Relaxed structures: Ba4CaTa3O12

The amount of C in Ba4CaTa3O12 was varied, by putting it in place of one O atom (next to 1 Ta) in cells of 40 and 20 atoms. In each cell the atoms and the lattice relaxed.

Ba4CaTa3O12 (Im-3m), relaxed in PBEsol:
{"group": "Im-3m", "cell": {"a": 8.272}, "sites": [["Ba", "8c", 0.25, 0.25, 0.25], ["Ca", "2a", 0, 0, 0], ["O", "12d", 0, 0.25, 0.5], ["O", "12e", 0, 0, 0.2673], ["Ta", "6b", 0, 0, 0.5]]}

Ba4CaTa3O12 (Im-3m), relaxed in r2SCAN+D3(BJ):
{"group": "Im-3m", "cell": {"a": 8.294}, "sites": [["Ba", "8c", 0.25, 0.25, 0.25], ["Ca", "2a", 0, 0, 0], ["O", "12d", 0, 0.25, 0.5], ["O", "12e", 0, 0, 0.2681], ["Ta", "6b", 0, 0, 0.5]]}

Ba4CaTa3O12 (Im-3m), relaxed in HSE06:
{"group": "Im-3m", "cell": {"a": 8.305}, "sites": [["Ba", "8c", 0.25, 0.25, 0.25], ["Ca", "2a", 0, 0, 0], ["O", "12d", 0, 0.25, 0.5], ["O", "12e", 0, 0, 0.2688], ["Ta", "6b", 0, 0, 0.5]]}

Ba4CaTa3O12 (Im-3m), relaxed in HSE12s:
{"group": "Im-3m", "cell": {"a": 8.277}, "sites": [["Ba", "8c", 0.25, 0.25, 0.25], ["Ca", "2a", 0, 0, 0], ["O", "12d", 0, 0.25, 0.5], ["O", "12e", 0, 0, 0.269], ["Ta", "6b", 0, 0, 0.5]]}

C substituting for O (next to 1 Ta) in Ba4CaTa3O12 (Im-3m), 4.17% C, relaxed in r2SCAN:
40
Lattice="-8.6528 0.0089 0.0089 0.0084 -8.2837 -0.0041 -0.0084 0.0041 8.2837" pbc="T T T"
C -6.282 -8.255 0.02
O -2.266 -8.228 0.047
O -0.177 -6 0.072
O -0.194 -2.273 0.075
O -4.461 -4.12 1.875
Ba -6.386 -6.276 1.999
Ba -2.097 -6.31 1.965
Ba -6.373 -2.07 2.015
Ba -2.09 -2.018 1.987
O -0.007 -4.133 2.106
O -4.234 -0.012 2.125
O -0.177 -8.203 2.275
O -6.607 -8.273 4.142
O -0.007 -6.17 4.142
Ta -8.643 -4.219 4.056
Ca -4.308 -4.143 4.133
Ta -8.51 -0.077 4.145
Ta -4.131 -0.006 4.107
O -2.231 -0.02 4.133
O -4.461 -6.4 4.156
O -6.738 -4.075 4.2
O -1.94 -4.06 4.215
O -8.651 -2.017 4.154
O -4.488 -1.887 4.158
O -0.194 -8.2 6.002
Ba -6.373 -6.26 6.205
Ba -6.361 -2.079 6.196
Ba -2.084 -2.03 6.245
O -4.223 -0.008 6.163
Ba -2.09 -6.288 6.257
O -8.651 -4.121 6.258
O -4.488 -4.117 6.388
Ta -8.51 -4.13 8.198
Ta -4.4 -0.045 8.23
O -4.234 -6.151 8.263
Ta -4.131 -4.169 8.269
O -6.615 -4.129 8.286
O -2.231 -4.142 8.255
O -4.223 -2.112 8.267
Ca -0.052 0.004 8.28

C substituting for O (next to 1 Ta) in Ba4CaTa3O12 (Im-3m), 4.17% C, relaxed in PBEsol:
40
Lattice="-8.5606 0.0088 0.0088 0.0083 -8.2411 -0.0059 -0.0083 0.0059 8.2411" pbc="T T T"
C -6.227 -8.199 0.031
O -6.514 -4.101 0.008
O -2.242 -8.143 0.088
O -0.166 -5.983 0.068
O -0.214 -2.249 0.068
Ba -2.067 -6.281 1.95
O -4.416 -4.086 1.873
Ba -6.314 -6.256 1.975
Ba -6.299 -2.05 1.997
Ba -2.063 -2.011 1.977
O -0.016 -4.11 2.082
O -4.2 -0.017 2.106
O -0.166 -8.163 2.247
Ta -8.55 -4.19 4.041
O -6.514 -8.223 4.13
O -4.416 -6.357 4.145
O -0.016 -6.149 4.121
Ca -4.267 -4.122 4.109
O -8.555 -2.015 4.132
O -4.458 -1.886 4.146
Ta -8.428 -0.067 4.124
Ta -4.101 -0.007 4.078
O -2.188 -0.028 4.1
O -6.651 -4.051 4.179
O -1.936 -4.021 4.21
O -0.214 -8.162 5.982
O -4.165 -0.01 6.137
Ba -2.063 -6.254 6.22
Ba -6.299 -6.233 6.181
O -8.555 -4.099 6.216
Ba -6.292 -2.071 6.16
Ba -2.058 -2.036 6.195
O -4.458 -4.085 6.345
O -4.2 -6.125 8.214
Ta -4.101 -4.153 8.224
Ta -8.428 -4.107 8.163
O -2.188 -4.131 8.203
O -4.165 -2.094 8.22
Ta -4.334 -0.054 8.177
Ca -0.052 0 8.231

C substituting for O (next to 1 Ta) in Ba4CaTa3O12 (Im-3m), 4.17% C, relaxed in r2SCAN+D3(BJ):
40
Lattice="-8.5928 0.0081 0.0081 0.0077 -8.2638 -0.0041 -0.0077 0.0041 8.2638" pbc="T T T"
C -6.248 -8.23 0.025
O -2.252 -8.196 0.059
O -0.166 -5.991 0.07
O -0.187 -2.263 0.072
O -4.422 -4.107 1.875
Ba -6.35 -6.263 1.993
Ba -2.089 -6.29 1.965
Ba -6.338 -2.061 2.009
Ba -2.083 -2.018 1.986
O -0.007 -4.124 2.096
O -4.21 -0.014 2.118
O -0.166 -8.186 2.264
Ta -8.582 -4.207 4.048
O -6.547 -8.254 4.132
O -4.422 -6.38 4.149
O -0.007 -6.159 4.131
Ca -4.284 -4.134 4.121
O -8.587 -2.018 4.142
Ta -8.455 -0.076 4.134
Ta -4.111 -0.007 4.094
O -2.204 -0.022 4.12
O -6.68 -4.068 4.187
O -1.934 -4.049 4.206
O -4.451 -1.888 4.151
O -0.187 -8.183 5.992
O -4.193 -0.01 6.149
Ba -2.083 -6.269 6.237
Ba -6.338 -6.246 6.194
O -8.587 -4.113 6.237
Ba -6.326 -2.072 6.184
Ba -2.079 -2.031 6.224
O -4.451 -4.105 6.367
O -4.21 -6.137 8.241
Ta -4.111 -4.161 8.248
Ta -8.455 -4.122 8.18
O -2.204 -4.135 8.233
O -4.193 -2.106 8.245
Ta -4.368 -0.047 8.208
O -6.555 -4.119 8.265
Ca -0.055 0.003 8.258

C substituting for O (next to 1 Ta) in Ba4CaTa3O12 (Im-3m), 4.17% C, relaxed in HSE06:
40
Lattice="-8.7052 0.0086 0.0086 0.0082 -8.2583 -0.003 -0.0082 0.003 8.2583" pbc="T T T"
C -6.308 -8.247 0.003
O -2.278 -8.232 0.019
O -6.67 -4.123 0.005
O -0.2 -5.98 0.067
O -0.211 -2.272 0.07
O -4.507 -4.121 1.866
Ba -6.4 -6.251 1.999
Ba -2.095 -6.297 1.954
Ba -6.389 -2.065 2.013
Ba -2.083 -1.999 1.976
O -0.011 -4.12 2.1
O -4.25 -0.007 2.113
O -0.2 -8.184 2.271
O -6.67 -8.246 4.128
O -4.507 -6.385 4.13
O -0.011 -6.151 4.131
Ta -8.698 -4.2 4.051
Ca -4.321 -4.129 4.122
O -0.005 -2.018 4.134
O -4.53 -1.874 4.131
Ta -8.56 -0.07 4.132
Ta -4.145 -0.004 4.106
O -2.26 -0.015 4.121
O -6.795 -4.067 4.184
O -1.942 -4.055 4.196
O -0.211 -8.18 5.979
O -4.246 -0.005 6.137
Ba -6.389 -6.238 6.186
O -0.005 -4.117 6.233
Ba -6.375 -2.068 6.182
Ba -2.074 -2.008 6.243
Ba -2.083 -6.275 6.252
O -4.53 -4.12 6.377
O -4.25 -6.138 8.244
Ta -8.56 -4.118 8.181
Ta -4.145 -4.145 8.246
O -2.26 -4.13 8.236
O -4.246 -2.114 8.246
Ta -4.427 -0.026 8.225
Ca -0.043 0.004 8.254

C substituting for O (next to 1 Ta) in Ba4CaTa3O12 (Im-3m), 4.17% C, relaxed in HSE12s:
40
Lattice="-8.6662 0.0075 0.0075 0.0072 -8.2287 -0.0021 -0.0072 0.0021 8.2287" pbc="T T T"
O -2.27 -8.208 0.014
O -0.2 -5.96 0.061
O -0.209 -2.264 0.063
O -4.485 -4.11 1.86
Ba -2.089 -6.27 1.952
Ba -6.375 -6.222 2
Ba -6.365 -2.058 2.012
Ba -2.078 -1.992 1.971
O -0.007 -4.107 2.089
O -4.23 -0.007 2.105
O -0.2 -8.161 2.262
Ta -8.657 -4.178 4.045
O -6.638 -8.218 4.112
O -4.485 -6.362 4.112
O -0.007 -6.133 4.115
Ca -4.301 -4.115 4.108
O -0.002 -2.016 4.117
O -4.505 -1.869 4.113
Ta -8.524 -0.063 4.116
Ta -4.129 -0.005 4.095
O -2.245 -0.015 4.106
O -6.759 -4.06 4.163
O -1.933 -4.048 4.174
O -0.209 -8.159 5.959
O -4.226 -0.006 6.112
Ba -2.078 -6.251 6.23
Ba -6.365 -6.21 6.165
O -0.002 -4.105 6.206
Ba -6.352 -2.06 6.162
Ba -2.069 -1.999 6.223
O -4.505 -4.109 6.353
C -6.292 -8.219 8.23
O -4.23 -6.117 8.215
Ta -8.524 -4.106 8.159
O -6.645 -4.108 8.233
Ta -4.129 -4.127 8.217
O -2.245 -4.116 8.208
O -4.226 -2.111 8.216
Ta -4.407 -0.021 8.201
Ca -0.046 0.002 8.225

C substituting for O (next to 1 Ta) in Ba4CaTa3O12 (Im-3m), 8.33% C, relaxed in r2SCAN:
{"group": "I4mm", "cell": {"a": 8.289, "c": 8.601}, "sites": [["Ba", "8c", 0.2463, 0.2463, 0.7595], ["C", "2a", 0, 0, 0.2707], ["Ca", "2a", 0, 0, 0.9899], ["O", "2a", 0, 0, 0.7279], ["O", "4b", 0, 0.5, 0.2412], ["O", "8d", 0, 0.2544, 0.5098], ["O", "8d", 0, 0.2729, 0.9798], ["Ta", "2a", 0, 0, 0.4926], ["Ta", "4b", 0, 0.5, 0.0201]]}

C substituting for O (next to 1 Ta) in Ba4CaTa3O12 (Im-3m), 8.33% C, relaxed in PBEsol:
{"group": "I4mm", "cell": {"a": 8.24, "c": 8.536}, "sites": [["Ba", "8c", 0.2467, 0.2467, 0.7606], ["C", "2a", 0, 0, 0.2687], ["Ca", "2a", 0, 0, 0.9906], ["O", "2a", 0, 0, 0.7292], ["O", "4b", 0, 0.5, 0.243], ["O", "8d", 0, 0.2538, 0.5098], ["O", "8d", 0, 0.2719, 0.9778], ["Ta", "2a", 0, 0, 0.494], ["Ta", "4b", 0, 0.5, 0.0193]]}

C substituting for O (next to 1 Ta) in Ba4CaTa3O12 (Im-3m), 8.33% C, relaxed in r2SCAN+D3(BJ):
{"group": "I4mm", "cell": {"a": 8.271, "c": 8.545}, "sites": [["Ba", "8c", 0.2466, 0.2466, 0.7587], ["C", "2a", 0, 0, 0.2697], ["Ca", "2a", 0, 0, 0.9898], ["O", "2a", 0, 0, 0.7284], ["O", "4b", 0, 0.5, 0.2425], ["O", "8d", 0, 0.2543, 0.5096], ["O", "8d", 0, 0.2724, 0.9806], ["Ta", "2a", 0, 0, 0.4924], ["Ta", "4b", 0, 0.5, 0.0194]]}

C substituting for O (next to 1 Ta) in Ba4CaTa3O12 (Im-3m), 8.33% C, relaxed in HSE06:
{"group": "I4mm", "cell": {"a": 8.273, "c": 8.616}, "sites": [["Ba", "8c", 0.2463, 0.2463, 0.7609], ["C", "2a", 0, 0, 0.2717], ["Ca", "2a", 0, 0, 0.9894], ["O", "2a", 0, 0, 0.7269], ["O", "4b", 0, 0.5, 0.2399], ["O", "8d", 0, 0.2545, 0.5099], ["O", "8d", 0, 0.2734, 0.9788], ["Ta", "2a", 0, 0, 0.4931], ["Ta", "4b", 0, 0.5, 0.0203]]}

C substituting for O (next to 1 Ta) in Ba4CaTa3O12 (Im-3m), 8.33% C, relaxed in HSE12s:
{"group": "I4mm", "cell": {"a": 8.25, "c": 8.572}, "sites": [["Ba", "8c", 0.2462, 0.2462, 0.7603], ["C", "2a", 0, 0, 0.2716], ["Ca", "2a", 0, 0, 0.9888], ["O", "2a", 0, 0, 0.7267], ["O", "4b", 0, 0.5, 0.2404], ["O", "8d", 0, 0.2546, 0.5101], ["O", "8d", 0, 0.2734, 0.9794], ["Ta", "2a", 0, 0, 0.4932], ["Ta", "4b", 0, 0.5, 0.0198]]}
